Cubic Rh7Au from first principles

This crystal was derived from Rh7Cu (Fm-3m) by replacing Cu by Au.

How was it computed?
Structure relaxed by r2SCAN in our DFT code. Relaxed separately: the hybrid HSE06 (our DFT code), PBEsol (our DFT code) and the machine-learned potential PET-OMat-S.

Computing times, on virtual CPUs of a shared AMD EPYC server
Method | k-points | One run
r2SCAN (our DFT code) | 8×8×8 | 36 s on 1 CPU
r2SCAN (VASP) | 8×8×8 | not given
PBEsol (our DFT code) | 8×8×8 | 26 s on 1 CPU
MS-PBEl (VASP) | 8×8×8 | not given
r2SCAN+D3(BJ)-ATM+SOC (our DFT code) | 8×8×8 | 69 s on 1 CPU
HSE06 (our DFT code) | 7×7×7 | 44 s on 8 CPUs
HSE12s (our DFT code) | 7×7×7 | 34 s on 8 CPUs
PET-OMat-S | n/a | under 1 s on 1 CPU
One run is the wall time to compute the 8-atom cell from scratch, at fixed geometry with those k-points, plus any analysis of its bands, orbitals and charges, which differs between methods.

HSE06 tends to make a metal's bands too wide and its moments too large, so a GGA is often nearer to measurement. The density of states is a broadened average over interpolated bands, and can be 20% or more from the value at the Fermi level itself.

Where are the atoms?
The crystal is cubic (Fm-3m). Its primitive cell in extended XYZ format, in Å:
8
Lattice="0 3.8411 3.8411 3.8411 0 3.8411 3.8411 3.8411 0" pbc="T T T"
Au 3.841 3.841 3.841
Rh 0 0 0
Rh 0 1.921 1.921
Rh 1.921 3.841 1.921
Rh 3.841 1.921 1.921
Rh 1.921 0 1.921
Rh 1.921 1.921 3.841
Rh 1.921 1.921 0

What does the calculation predict?
Property | r2SCAN | HSE06 | PBEsol | PET-OMat-S
Formation energy (eV/atom) | 0.114 | 0.137 | 0.111 | 0.108
Volume per atom (Å³) | 14.17 | 13.98 | 13.92 | 14.51
Bulk modulus (GPa) | 261 | 266 | 276 | 216
Density of states at E_F (states/eV per atom) | 1.51 | 1.08 | 1.56 | n/a
Shear modulus (GPa) | 123 | 122 | 132 | 110
Debye temperature from elasticity (K) | 416 | 414 | 429 | 394
Highest phonon at Γ (cm⁻¹) | n/a | 242 | 245 | 223

It has no band gap in r2SCAN, and the states at the Fermi level are mainly Rh d. It has none in HSE06 or HSE12s either. The tight-binding model GFN1-xTB disagrees on the shear modulus, giving 53 GPa.

What is known of its stability?
At 0 K, PBEsol finds no imaginary vibration at the zone centre. In r2SCAN it is unstable against its elements.